Computed properties of Ti2CP (P63/mmc)

This crystal was modelled from V2CP (P63/mmc) by replacing V by Ti.

The geometry is from r2SCAN (our DFT code, 500 eV cutoff) under symmetry constraints. Values from the hybrid HSE06 (our DFT code) and PBEsol (our DFT code) follow a separate relaxation.

Computing times, on virtual CPUs of a shared AMD EPYC server
Method | k-points | One run
r2SCAN (our DFT code) | 14×14×3 | 26 s on 1 CPU
PBEsol (our DFT code) | 14×14×3 | 17 s on 1 CPU
LAK (VASP) | 14×14×3 | not given
HSE06 (our DFT code) | 11×11×3 | 27 s on 4 CPUs
PBEsol+DMFT (w2dynamics) | 18×18×4 | not given
One run is the wall time to compute the 8-atom cell from scratch, at fixed geometry with those k-points, plus any analysis of its bands, orbitals and charges, which differs between methods. DMFT's k-points and times are for primitive cells, which can have fewer atoms, and one run covers its bands and all the iterations of its loop.

The formation energy's elemental references include diamond-cubic C and orthorhombic P. The resistivity is only the part that phonons cause in a perfect, ordered crystal, by the Boltzmann equation with harmonic phonons and no thermal expansion. In tests, half of 74 compounds measured 1.1 to 2 times r2SCAN's value, or 1.2 to 2.1 times PBEsol's, in part from their defects. A quarter measured more, carbides often several times as much, and a few about a third less than was computed. The mean over directions is the inverse of the mean conductivity, and is near a polycrystal's value. HSE06 tends to make a metal's bands too wide and its moments too large, so a GGA is often nearer to measurement.

The crystal is hexagonal (P63/mmc). Its primitive cell in fractional coordinates:
a, b, c = 3.198, 3.198, 11.39 Å; α, β, γ = 90°, 90°, 120°
C 0 0 0
C 0 0 0.5
P 0.3333 0.6667 0.25
P 0.6667 0.3333 0.75
Ti 0.3333 0.6667 0.602
Ti 0.6667 0.3333 0.398
Ti 0.6667 0.3333 0.102
Ti 0.3333 0.6667 0.898

Property | r2SCAN | HSE06 | PBEsol
Formation energy (eV/atom) | −1.165 | −1.164 | −1.108
Volume per atom (Å³) | 12.61 | 12.37 | 12.23
Resistivity from phonons at 300 K (mean over directions), in μΩ cm | 31.4 | n/a | 35.6
Bulk modulus (GPa) | n/a | n/a | 198

It has no band gap in r2SCAN, and the states at the Fermi level are mainly Ti d. It has none in HSE06 either. Dynamical mean-field theory (PBEsol+DMFT in w2dynamics; U = 3.7 eV and J = 0.57 eV on Ti d; a static U of 2 eV on P p) describes the paramagnet at 600 K. Such results depend on U and J, and some true Mott insulators stay metals. The paramagnet is a Fermi liquid. It has a mass enhancement of 1.1 and no large unscreened d moment.

At 0 K, r2SCAN finds no imaginary vibration in a supercell of 400 atoms.